Relaxed structures: CrTaO4

Films of CrTaO4 with (100) faces were cut to different thicknesses. Each has the bulk's composition, and bare surfaces. Indices refer to the conventional cell of the ordered crystal (Cmmm). On the tetragonal axes of the simpler crystal in which Cr and Ta aren't told apart, (100) is of the type {110}. The in-plane lattice was held at the bulk's, and all atoms relaxed.

The (100) surface of CrTaO4 (Cmmm), 6.5 Å film, spin-polarized, relaxed in PBE (VASP):
12
Lattice="3.0738 0 0 0 6.6396 0 0 0 18.8093" pbc="T T F"
O 1.537 3.32 6.412
Cr 0 3.32 7.411
O 0 1.265 7.585
O 0 5.375 7.585
Ta 1.537 0 7.979
O 1.537 3.32 9.012
O 1.537 0 9.797
Ta 1.537 3.32 10.83
O 0 2.055 11.225
O 0 4.585 11.225
Cr 0 0 11.398
O 1.537 0 12.397

The (100) surface of CrTaO4 (Cmmm), 9.8 Å film, spin-polarized, relaxed in PBE (VASP):
18
Lattice="3.0738 0 0 0 6.6396 0 0 0 22.0688" pbc="T T F"
O 1.537 3.32 6.575
O 0 1.25 7.506
O 0 5.39 7.506
Cr 0 3.32 7.578
Ta 1.537 0 7.871
O 1.537 3.32 9.057
O 1.537 0 9.712
Cr 0 0 11.034
O 0 1.988 11.034
Ta 1.537 3.32 11.034
O 0 4.652 11.034
O 1.537 0 12.357
O 1.537 3.32 13.012
Ta 1.537 0 14.198
Cr 0 3.32 14.491
O 0 1.25 14.563
O 0 5.39 14.563
O 1.537 3.32 15.494

The (100) surface of CrTaO4 (Cmmm), 13.0 Å film, spin-polarized, relaxed in PBE (VASP):
24
Lattice="3.0738 0 0 0 6.6396 0 0 0 25.3283" pbc="T T F"
O 1.537 3.32 6.477
O 0 1.257 7.537
Cr 0 3.32 7.475
O 0 5.382 7.537
Ta 1.537 0 7.922
O 1.537 3.32 8.981
O 1.537 0 9.753
Ta 1.537 3.32 10.89
O 0 2.005 11.003
O 0 4.634 11.003
Cr 0 0 11.175
O 1.537 0 12.358
O 1.537 3.32 12.97
Cr 0 3.32 14.153
O 0 1.314 14.325
O 0 5.325 14.325
Ta 1.537 0 14.438
O 1.537 3.32 15.575
O 1.537 0 16.347
Ta 1.537 3.32 17.407
O 0 2.062 17.792
O 0 4.577 17.792
Cr 0 0 17.853
O 1.537 0 18.851
